Computed properties of Co2IrAg (Pmm2)

This crystal was modelled from Co2NiAg (Pmm2; itself made from Co by substitution) by replacing Ni by Ir.

Structure relaxed by PBEsol in the program VASP. Relaxed separately: the machine-learned potential MACE-MPA-0.

Computing times, on virtual CPUs of a shared server
Method | k-points | One run
PBEsol (VASP) | 13×8×8 | 2.9 min on 1 CPU
r2SCAN (VASP) | 13×8×8 | 8.5 min on 2 CPUs
MACE-MPA-0 | n/a | under 1 s on 1 CPU
One run is the wall time to compute the 4-atom cell from scratch, at fixed geometry with those k-points, plus any analysis of its bands, orbitals and charges, which differs between methods.

The plasma energy is the unscreened one, from the bands' slopes on the Fermi surface, which was sampled on a fine grid of its own, and not on the k-mesh. It is not the plasmon's energy, which is shifted by transitions between bands. Among metals that have been measured, Drude fits to optical data mostly come within 10% of such values for simple and noble metals. They are up to about 40% lower for transition metals and their compounds, and lower still for strongly correlated ones. The mean over directions is a root mean square. Spin-orbit coupling can matter with Ir: in tests on metals with 5d elements, it lowered the plasma energy by 5% typically and 17% at most. Bulk Co2IrAg was computed with parallel spins. At its relaxed geometry under PBEsol, the lower of two antiparallel starts ends about 60 meV per magnetic atom higher, and no other order was tried.

The crystal is orthorhombic (Pmm2). Its primitive cell in POSCAR format:
Co2IrAg
1.0
2.6619 0 0
0 4.1859 0
0 0 4.7363
Co Ir Ag
2 1 1
Direct
0.5 0 0.811
0 0 0.3655
0 0.5 0.6636
0.5 0.5 0.1598

At 0 K, MACE-MPA-0 finds it unstable, with imaginary vibration in a supercell of 64 atoms (down to 49i cm⁻¹). In PBEsol it is unstable against its elements.

Property | Method and value
Formation energy (eV/atom) | PBEsol gives 0.363, MACE-MPA-0 gives 0.359
Spin moment per atom (μB) | PBEsol gives 1.01
Volume per atom (Å³) | PBEsol gives 13.19, MACE-MPA-0 gives 13.89
Drude plasma energy (mean over directions), in eV | PBEsol gives 4.65

It has no band gap in PBEsol, and the states at the Fermi level are mainly Co d and Ir d.